Relaxed structures: Ca12Ag11PdAl18

A second Pd atom was put on Ag sites at different distances from the first, in Pd-doped Ca2Ag2Al3. All runs used one cell of 42 atoms, in which the atoms and the lattice relaxed.

Ca12Ag11PdAl18 (Cm), relaxed in r2SCAN:
{"group": "Cm", "cell": {"a": 13.303, "b": 13.323, "c": 10.621, "beta": 108.41}, "sites": [["Ag", "2a", 0.1091, 0, 0.4766], ["Ag", "2a", 0.1129, 0.5, 0.9814], ["Ag", "2a", 0.3838, 0.5, 0.5173], ["Ag", "4b", 0.1041, 0.1677, 0.9772], ["Ag", "4b", 0.1146, 0.3328, 0.4808], ["Ag", "4b", 0.3892, 0.1665, 0.5222], ["Ag", "4b", 0.3905, 0.3317, 0.0194], ["Al", "2a", 0.0017, 0.5, 0.5023], ["Al", "2a", 0.2158, 0.5, 0.6089], ["Al", "2a", 0.2219, 0, 0.0815], ["Al", "2a", 0.282, 0.5, 0.8968], ["Al", "2a", 0.285, 0, 0.4055], ["Al", "2a", 0.4997, 0.5, 0.0015], ["Al", "4b", 0.2156, 0.1642, 0.6002], ["Al", "4b", 0.2192, 0.3301, 0.1004], ["Al", "4b", 0.2821, 0.1602, 0.9108], ["Al", "4b", 0.2841, 0.3314, 0.3922], ["Al", "4b", 0.4993, 0.3331, 0.4999], ["Al", "4b", 0.4998, 0.1622, 0.0033], ["Ca", "2a", 0.1077, 0, 0.7581], ["Ca", "2a", 0.1152, 0.5, 0.2644], ["Ca", "2a", 0.3859, 0.5, 0.2346], ["Ca", "2a", 0.3865, 0, 0.7416], ["Ca", "4b", 0.114, 0.3301, 0.7645], ["Ca", "4b", 0.1152, 0.1637, 0.2631], ["Ca", "4b", 0.3827, 0.3311, 0.7341], ["Ca", "4b", 0.39, 0.1617, 0.2387], ["Pd", "2a", 0.3921, 0, 0.0165]]}

Ca12Ag11PdAl18 (Cm), relaxed in PBEsol:
{"group": "Cm", "cell": {"a": 13.204, "b": 13.214, "c": 10.534, "beta": 108.43}, "sites": [["Ag", "2a", 0.1092, 0, 0.4771], ["Ag", "2a", 0.1119, 0.5, 0.9806], ["Ag", "2a", 0.3868, 0.5, 0.5185], ["Ag", "4b", 0.1046, 0.1679, 0.9775], ["Ag", "4b", 0.1123, 0.3329, 0.4803], ["Ag", "4b", 0.3898, 0.1664, 0.5218], ["Ag", "4b", 0.391, 0.3319, 0.0198], ["Al", "2a", 0.0003, 0, 0.0019], ["Al", "2a", 0.0012, 0.5, 0.5025], ["Al", "2a", 0.2177, 0.5, 0.6057], ["Al", "2a", 0.2229, 0, 0.087], ["Al", "2a", 0.2814, 0.5, 0.8968], ["Al", "2a", 0.2831, 0, 0.4003], ["Al", "4b", 0.2173, 0.1648, 0.6023], ["Al", "4b", 0.2199, 0.3309, 0.1012], ["Al", "4b", 0.2811, 0.1608, 0.9072], ["Al", "4b", 0.2821, 0.3322, 0.3942], ["Al", "4b", 0.4995, 0.3332, 0.4997], ["Al", "4b", 0.4995, 0.1624, 0.003], ["Ca", "2a", 0.1087, 0, 0.7598], ["Ca", "2a", 0.1134, 0.5, 0.2636], ["Ca", "2a", 0.3863, 0.5, 0.2349], ["Ca", "2a", 0.3868, 0, 0.7405], ["Ca", "4b", 0.1139, 0.331, 0.7647], ["Ca", "4b", 0.1143, 0.1645, 0.2634], ["Ca", "4b", 0.3842, 0.3317, 0.7346], ["Ca", "4b", 0.3895, 0.1629, 0.2375], ["Pd", "2a", 0.392, 0, 0.0164]]}

Ca6Ag5PdAl9 (Cm), close pair, relaxed in r2SCAN:
{"group": "Cm", "cell": {"a": 13.432, "b": 12.955, "c": 10.8, "beta": 106.54}, "sites": [["Ag", "2a", 0.1047, 0, 0.4713], ["Ag", "2a", 0.3953, 0.5, 0.5287], ["Ag", "4b", 0.1009, 0.1693, 0.972], ["Ag", "4b", 0.1048, 0.3329, 0.4703], ["Ag", "4b", 0.3952, 0.1671, 0.5297], ["Ag", "4b", 0.3991, 0.3307, 0.028], ["Al", "2a", 0, 0.5, 0.5], ["Al", "2a", 0.2161, 0.5, 0.5798], ["Al", "2a", 0.2208, 0, 0.0752], ["Al", "2a", 0.2792, 0.5, 0.9246], ["Al", "2a", 0.2839, 0, 0.4203], ["Al", "2a", 0.5, 0.5, 0], ["Al", "4b", 0.2172, 0.1666, 0.5851], ["Al", "4b", 0.2187, 0.3357, 0.079], ["Al", "4b", 0.2813, 0.1643, 0.9209], ["Al", "4b", 0.2828, 0.3334, 0.4151], ["Al", "4b", 0.5, 0.1579, 0], ["Al", "4b", 0.5, 0.3331, 0.5], ["Ca", "2a", 0.1139, 0.5, 0.2526], ["Ca", "2a", 0.1139, 0, 0.7559], ["Ca", "2a", 0.386, 0.5, 0.244], ["Ca", "2a", 0.3862, 0, 0.7475], ["Ca", "4b", 0.1145, 0.3359, 0.7579], ["Ca", "4b", 0.1176, 0.1651, 0.2575], ["Ca", "4b", 0.3825, 0.3349, 0.7425], ["Ca", "4b", 0.3855, 0.1641, 0.2421], ["Pd", "2a", 0.1088, 0.5, 0.9809], ["Pd", "2a", 0.3913, 0, 0.0191]]}

Ca6Ag5PdAl9 (Cm), close pair, relaxed in PBEsol:
{"group": "Cm", "cell": {"a": 13.273, "b": 13.036, "c": 10.571, "beta": 107.71}, "sites": [["Ag", "2a", 0.109, 0, 0.4765], ["Ag", "2a", 0.391, 0.5, 0.5235], ["Ag", "4b", 0.1035, 0.1693, 0.976], ["Ag", "4b", 0.1091, 0.333, 0.4762], ["Ag", "4b", 0.3909, 0.167, 0.5238], ["Ag", "4b", 0.3965, 0.3307, 0.024], ["Al", "2a", 0, 0, 0.0001], ["Al", "2a", 0.2172, 0.5, 0.5965], ["Al", "2a", 0.2222, 0, 0.0858], ["Al", "2a", 0.2779, 0.5, 0.9142], ["Al", "2a", 0.2827, 0, 0.4037], ["Al", "2a", 0.5, 0, 0.5], ["Al", "4b", 0, 0.167, 0.5], ["Al", "4b", 0.2182, 0.1661, 0.5995], ["Al", "4b", 0.2196, 0.3366, 0.0899], ["Al", "4b", 0.2803, 0.1634, 0.9101], ["Al", "4b", 0.2819, 0.3339, 0.4005], ["Al", "4b", 0.5, 0.1583, 0.9999], ["Ca", "2a", 0.1111, 0, 0.76], ["Ca", "2a", 0.1128, 0.5, 0.2567], ["Ca", "2a", 0.3872, 0, 0.7432], ["Ca", "2a", 0.3889, 0.5, 0.2401], ["Ca", "4b", 0.1124, 0.3352, 0.7622], ["Ca", "4b", 0.1162, 0.1658, 0.2617], ["Ca", "4b", 0.3838, 0.3342, 0.7383], ["Ca", "4b", 0.3876, 0.1648, 0.2377], ["Pd", "2a", 0.1099, 0.5, 0.983], ["Pd", "2a", 0.3901, 0, 0.0169]]}

Ca6Ag5PdAl9 (P-1), middle pair, relaxed in r2SCAN:
{"group": "P-1", "cell": {"a": 9.335, "b": 9.338, "c": 10.774, "alpha": 78.07, "beta": 78.07, "gamma": 88.1}, "sites": [["Ag", "2i", 0.0602, 0.228, 0.9742], ["Ag", "2i", 0.1051, 0.6052, 0.5287], ["Ag", "2i", 0.2262, 0.0595, 0.4731], ["Ag", "2i", 0.3974, 0.8999, 0.973], ["Ag", "2i", 0.4367, 0.2699, 0.5303], ["Al", "1c", 0, 0.5, 0], ["Al", "1f", 0.5, 0, 0.5], ["Al", "2i", 0.0512, 0.8835, 0.4104], ["Al", "2i", 0.1152, 0.9458, 0.0882], ["Al", "2i", 0.1651, 0.3318, 0.5029], ["Al", "2i", 0.224, 0.7134, 0.9211], ["Al", "2i", 0.2839, 0.7816, 0.5852], ["Al", "2i", 0.3309, 0.1728, 0.0031], ["Al", "2i", 0.3836, 0.5489, 0.4205], ["Al", "2i", 0.4499, 0.6093, 0.072], ["Ca", "2i", 0.0509, 0.2192, 0.2569], ["Ca", "2i", 0.1208, 0.6077, 0.2415], ["Ca", "2i", 0.2195, 0.048, 0.7589], ["Ca", "2i", 0.284, 0.4475, 0.7463], ["Ca", "2i", 0.3854, 0.8807, 0.258], ["Ca", "2i", 0.4419, 0.2826, 0.2442], ["Pd", "2i", 0.2697, 0.4394, 0.0205]]}

Ca6Ag5PdAl9 (P-1), middle pair, relaxed in PBEsol:
{"group": "P-1", "cell": {"a": 9.3, "b": 9.305, "c": 10.568, "alpha": 77.38, "beta": 77.4, "gamma": 89.21}, "sites": [["Ag", "2i", 0.0554, 0.2244, 0.9792], ["Ag", "2i", 0.1095, 0.6089, 0.5235], ["Ag", "2i", 0.2214, 0.0541, 0.4799], ["Ag", "2i", 0.3956, 0.8963, 0.9768], ["Ag", "2i", 0.4394, 0.2729, 0.5259], ["Al", "1c", 0, 0.5, 0], ["Al", "1f", 0.5, 0, 0.5], ["Al", "2i", 0.0527, 0.884, 0.3955], ["Al", "2i", 0.1156, 0.9448, 0.1], ["Al", "2i", 0.1645, 0.3316, 0.5033], ["Al", "2i", 0.2268, 0.7124, 0.9091], ["Al", "2i", 0.2844, 0.7792, 0.6007], ["Al", "2i", 0.3301, 0.1718, 0.0023], ["Al", "2i", 0.3851, 0.5491, 0.4078], ["Al", "2i", 0.45, 0.6074, 0.0799], ["Ca", "2i", 0.051, 0.22, 0.262], ["Ca", "2i", 0.1197, 0.606, 0.2369], ["Ca", "2i", 0.2204, 0.0488, 0.7648], ["Ca", "2i", 0.2824, 0.4446, 0.7435], ["Ca", "2i", 0.3875, 0.8812, 0.2624], ["Ca", "2i", 0.4381, 0.2798, 0.2413], ["Pd", "2i", 0.2705, 0.4394, 0.0191]]}

Ca6Ag5PdAl9 (P1), far pair, relaxed in r2SCAN:
42
Lattice="-2.0622 6.4918 -6.3832 -2.0574 -6.4901 -6.3831 -10.7793 0.0037 0.2465" pbc="T T T"
Al -4.139 0.003 -12.758
Ag -8.778 0.015 -11.318
Ca -11.804 0.013 -11.11
Al -4.066 0.007 -9.931
Al -9.498 -2.15 -9.842
Al -9.423 2.212 -9.848
Al -7.443 0.024 -9.053
Al -12.912 -2.107 -8.936
Al -12.927 2.123 -8.932
Ca -5.153 -2.108 -7.752
Pd -2.725 0.001 -7.763
Ca -5.158 2.141 -7.779
Ca -10.524 -4.337 -7.704
Ag -2.782 -4.32 -7.734
Ca -10.572 0.025 -7.683
Ca -10.546 4.322 -7.669
Ag -2.792 4.317 -7.709
Ag -8.181 -2.162 -7.593
Ag -8.189 2.145 -7.526
Al -2.088 -2.112 -6.414
Al -2.124 2.107 -6.393
Al -7.385 -4.267 -6.25
Al -7.432 4.328 -6.268
Al -7.422 -0.048 -6.229
Ag -12.098 -4.301 -4.87
Ca -4.351 -4.3 -4.864
Pd -6.784 -2.161 -4.88
Ca -4.356 -0.053 -4.892
Ag -6.727 2.159 -4.909
Ag -12.107 0.006 -4.803
Ag -12.123 4.304 -4.85
Ca -4.357 4.362 -4.841
Ca -9.716 -2.182 -4.714
Ca -9.763 2.182 -4.692
Al -2.065 -2.184 -3.59
Al -2.149 2.176 -3.571
Al -7.377 -0.049 -3.46
Al -5.443 -2.167 -2.712
Al -5.303 2.154 -2.689
Al -10.787 -0.006 -2.555
Ca -3.094 -0.032 -1.419
Ag -6.107 0.029 -1.164

Ca6Ag5PdAl9 (P1), far pair, relaxed in PBEsol:
42
Lattice="-2.0784 6.5224 -6.2896 -2.0756 -6.5212 -6.2894 -10.5761 0.0022 0.1483" pbc="T T T"
Al -4.173 0.002 -12.571
Ag -8.741 0.018 -11.174
Ca -11.72 0.028 -11.052
Al -4.145 0.012 -9.767
Al -9.572 -2.148 -9.743
Al -9.444 2.226 -9.746
Al -7.278 0.031 -8.979
Al -12.6 -2.1 -8.91
Al -12.652 2.127 -8.9
Ag -2.754 -4.339 -7.657
Ca -5.072 -2.122 -7.653
Ca -5.085 2.154 -7.664
Ca -10.344 -4.354 -7.649
Ag -8.063 -2.168 -7.586
Ca -10.397 0.035 -7.619
Pd -2.713 0.004 -7.649
Ca -10.376 4.325 -7.595
Ag -2.779 4.333 -7.62
Ag -8.069 2.155 -7.495
Al -2.089 -2.121 -6.316
Al -2.124 2.117 -6.289
Al -7.317 -4.289 -6.216
Al -7.353 -0.05 -6.188
Al -7.347 4.349 -6.224
Ag -11.948 -4.325 -4.861
Pd -6.728 -2.176 -4.856
Ca -4.37 -0.049 -4.851
Ca -4.357 -4.326 -4.841
Ag -11.955 -0.001 -4.771
Ag -6.687 2.167 -4.847
Ag -11.973 4.33 -4.827
Ca -4.373 4.381 -4.801
Ca -9.62 -2.205 -4.738
Ca -9.673 2.185 -4.708
Al -2.163 -2.202 -3.525
Al -2.229 2.188 -3.509
Al -7.418 -0.069 -3.447
Al -5.296 -2.183 -2.737
Al -5.137 2.162 -2.707
Al -10.446 -0.021 -2.614
Ca -2.993 -0.032 -1.414
Ag -5.968 0.022 -1.24
